Computed properties of Hf2FeIr (P4/mmm)

The starting structure is a calculated one from the Open Quantum Materials Database.

We optimised the atoms and lattice with plane-wave PBEsol in VASP, keeping the symmetry. For comparison we relaxed it with the machine-learned potential MACE-MPA-0.

Computing times, on virtual CPUs of a shared Intel Xeon server
Method | k-points | One run
PBEsol (VASP) | 9×9×12 | not given
MN15-L (VASP) | 9×9×12 | not given
r2SCAN (Quantum ESPRESSO) | 9×9×12 | 8.5 min on 16 CPUs
MACE-MPA-0 | n/a | under 1 s on 1 CPU
PBEsol+DMFT (w2dynamics) | 16×12×12 | not given
One run is the wall time to compute the 4-atom cell from scratch, at fixed geometry with those k-points, plus any analysis of its bands, orbitals and charges, which differs between methods. DMFT's k-points and times are for primitive cells, which can have fewer atoms, and one run covers its bands and all the iterations of its loop.

PBEsol: This metal's shear constants change too much with the k-mesh or smearing to give. The anisotropy is the energy with the spins across an axis, as a mean over such directions, less that with them along it. Here that axis is the crystal's main axis of symmetry. It is the spin-orbit part alone, with no dipolar or shape energy, for a perfectly ordered crystal at 0 K, from the magnetic force theorem on a finer k-mesh than the one listed (in the first method, 14×14×20). In tests on 17 metals, PBEsol gave the measured sign for 16, but came within a factor of two for only 10. Bulk Hf2FeIr was computed with parallel spins. At its relaxed geometry under PBEsol, the lower of two antiparallel starts ends about 35 meV per magnetic atom higher, and no other order was tried.

The crystal is tetragonal (P4/mmm). Its primitive cell in fractional coordinates:
a, b, c = 4.478, 4.478, 3.216 Å; α, β, γ = 90°, 90°, 90°
Fe 0 0 0
Hf 0 0.5 0.5
Hf 0.5 0 0.5
Ir 0.5 0.5 0

Property | PBEsol | MACE-MPA-0
Formation energy (eV/atom) | −0.650 | −0.635
Spin moment per atom (μB) | 0.18 | n/a
Volume per atom (Å³) | 16.12 | 16.63
Magnetocrystalline anisotropy (positive for an easy axis), in meV/atom | −0.019 | n/a

It has no band gap in PBEsol, and the states at the Fermi level are mainly Fe d, Hf d and Ir d. With levels on about a quarter more k-points along each axis than its usual fine mesh, PBEsol gives a magnetocrystalline anisotropy (positive for an easy axis) of −0.004 meV/atom. Dynamical mean-field theory (PBEsol+DMFT in w2dynamics; U = 6.6 eV and J = 0.82 eV on Fe d) describes the paramagnet at 600 K. Such results depend on U and J. The paramagnet is a metal whose quasiparticles are damped, so its mass enhancement is rough. It has a mass enhancement of 2.0 and unscreened d moments of up to 0.8 μB.

At 0 K, PBEsol finds no imaginary vibration at the zone centre.